Relaxed structures: AuSn2

In AuSn2, one Sn atom in 16 (site 1 of 2) was replaced by Ga or Sb. All runs used one cell of 24 atoms, in which the atoms and the lattice relaxed.

Ga substituting for Sn (site 1 of 2) in AuSn2 (Pbca), 1 in 16, relaxed in PBEsol:
24
Lattice="6.8852 0.0084 -0.0108 0.0085 7.023 -0.0218 -0.0173 -0.0347 11.7558" pbc="T T T"
Sn 5.867 1.816 1.04
Sn 4.438 5.28 1.052
Au 0.07 6.297 1.332
Au 3.367 2.789 1.478
Sn 2.537 0.217 2.058
Sn 0.875 3.76 2.054
Sn 6.032 0.194 3.841
Ga 4.344 3.751 3.824
Au 3.581 6.2 4.446
Au 6.716 2.793 4.466
Sn 2.495 1.841 4.745
Sn 1.061 5.257 4.849
Sn 4.436 5.175 6.847
Sn 5.845 1.704 6.856
Au 3.333 0.697 7.183
Au 0.078 4.217 7.225
Sn 2.543 3.233 7.906
Sn 0.875 6.786 7.897
Sn 5.981 3.265 9.684
Sn 4.311 6.795 9.66
Au 6.788 0.725 10.389
Au 3.52 4.242 10.363
Sn 0.997 5.205 10.702
Sn 2.427 1.721 10.781

Sb substituting for Sn (site 1 of 2) in AuSn2 (Pbca), 1 in 16, relaxed in PBEsol:
24
Lattice="6.947 0.012 -0.0042 0.0121 7.0246 0.0048 -0.0068 0.0077 11.8241" pbc="T T T"
Sn 5.921 1.763 1.036
Sn 4.503 5.281 1.031
Au 3.386 2.731 1.376
Au 0.077 6.245 1.39
Sn 2.55 0.17 2.034
Sn 0.9 3.686 2.044
Sn 6.014 0.204 3.859
Sb 4.36 3.697 3.853
Au 6.854 2.757 4.534
Au 3.54 6.264 4.531
Sn 2.427 1.756 4.88
Sn 1.004 5.285 4.858
Sn 5.938 1.772 6.991
Sn 4.509 5.286 6.976
Au 3.405 0.798 7.301
Au 0.092 4.293 7.293
Sn 2.579 3.355 7.96
Sn 0.938 6.844 7.969
Sn 6.062 3.36 9.777
Sn 4.412 6.855 9.784
Au 6.879 0.796 10.437
Au 3.57 4.292 10.441
Sn 2.462 1.761 10.761
Sn 1.043 5.28 10.779
